Computed properties of In3GaTe4 (P-1)

The starting structure is that of InTe (Fm-3m), with 1/4 of the In replaced by Ga in one ordered arrangement.

The DFT code relaxed the cell in PBEsol, with the DFT code's soft PAW datasets, plane waves to 420 eV, Gaussian smearing of 0.1 eV. A copy was also relaxed with the machine-learned potential PET-OMat-S.

Computing times, on virtual CPUs of a shared Intel Xeon (Granite Rapids) server
Method | k-points | One run
PBEsol | 9×5×5 | 2.9 min on 2 CPUs
r2SCAN | 9×5×5 | 3.5 min on 1 CPU
PET-OMat-S | n/a | under 1 s on 1 CPU
One run is the wall time to compute the 8-atom cell from scratch, at fixed geometry with those k-points, plus any analysis of its bands, orbitals and charges, which differs between methods.

The relaxed crystal lies within 0.1 Å of the higher symmetry C2/m. In a test of crystals so near a higher symmetry, about one in twenty had stopped over 1 meV per atom short of its minimum. The density of states is a broadened average over interpolated bands, and can be 20% or more from the value at the Fermi level itself.

The crystal is triclinic (P-1). Its primitive cell in extended XYZ format, in Å:
8
Lattice="0.0096 -4.2981 -0.0013 7.1188 2.1333 0.0111 -1.2845 0.005 7.3286" pbc="T T T"
Ga -0.642 0.002 3.664
In 2.682 -2.155 5.502
In 3.162 -0.005 1.837
In 0.005 -2.149 -0.001
Te 5.183 -2.161 0.977
Te 4.609 -0.01 4.547
Te 1.234 -2.15 2.791
Te 0.661 0.002 6.362

Property | PBEsol | PET-OMat-S
Formation energy (eV/atom) | −0.265 | −0.281
Volume per atom (Å³) | 28.06 | 30.18
Bulk modulus (GPa) | n/a | 33
Density of states at E_F (states/eV per atom) | 0.43 | n/a
Highest phonon at Γ (cm⁻¹) | 129 | 116

It has no band gap in PBEsol, and the states at the Fermi level are mainly Te p and In s.

At 0 K, PBEsol finds no imaginary vibration at the zone centre.